Relaxed structures: YAlO3

In YAlO3, a fraction x of the Y atoms was replaced by La. Every composition used one cell of 10 atoms with 2 of these sites, and the atoms and the lattice relaxed.

YAlO3 (R-3c), relaxed in WC (SIESTA):
{"group": "R-3c", "cell": {"a": 5.265, "c": 12.622}, "sites": [["Al", "6b", 0, 0, 0], ["O", "18e", 0, 0.4244, 0.75], ["Y", "6a", 0, 0, 0.25]]}
